LaTiSc2O6 (P-3m1)

LaTiSc2O6 was derived from LaYSc2O6 (P-3m1; itself made from YScO3 by substitution) by replacing Y by Ti.

VASP relaxed the cell in PBEsol, with PBE PAW potentials (O, Sc_sv, Ti_sv, La), a 520 eV cutoff, Gaussian smearing of 0.1 eV. A copy was also relaxed with the machine-learned potential SevenNet-0.

Computing times, on virtual CPUs of a shared server
Method | k-points | One run
PBEsol (VASP) | 10×10×3 | 4.6 min on 2 CPUs
r2SCAN (VASP) | 10×10×3 | 46 min on 2 CPUs
SevenNet-0 | n/a | under 1 s on 1 CPU
One run is the wall time to compute the 10-atom cell from scratch, at fixed geometry with those k-points, plus any analysis of its bands, orbitals and charges, which differs between methods.

A machine-learned potential finds that this structure, once disturbed, distorts and gains at least 42 meV per atom. The density of states is a broadened average over interpolated bands, and can be 20% or more from the value at the Fermi level itself. PBEsol often misses the gap of magnetic compounds like this one. The spins were started parallel, and another order may lie lower.

The crystal is trigonal (P-3m1). Its primitive cell in extended XYZ format, in Å:
10
Lattice="1.7862 0 3.0937 1.7862 0 -3.0937 0 11.8804 0" pbc="T T T"
O 1.786 6.647 1.031
O 1.786 10.723 1.031
O 0 8.578 0
O 0 3.302 0
O 1.786 5.234 -1.031
O 1.786 1.157 -1.031
Sc 1.786 8.644 1.031
Sc 1.786 3.236 -1.031
Ti 0 5.94 0
La 0 0 0

Property | PBEsol | SevenNet-0
Formation energy (eV/atom) | −3.234 | −3.208
Spin moment per atom (μB) | 0.10 | n/a
Volume per atom (Å³) | 13.13 | 13.54
Bulk modulus (GPa) | n/a | 140
Density of states at E_F (states/eV per atom) | 0.46 | n/a

It has no band gap in PBEsol, and the states at the Fermi level are mainly Ti d.

At 0 K, SevenNet-0 finds it unstable, with imaginary vibration at the zone centre (down to 135i cm⁻¹).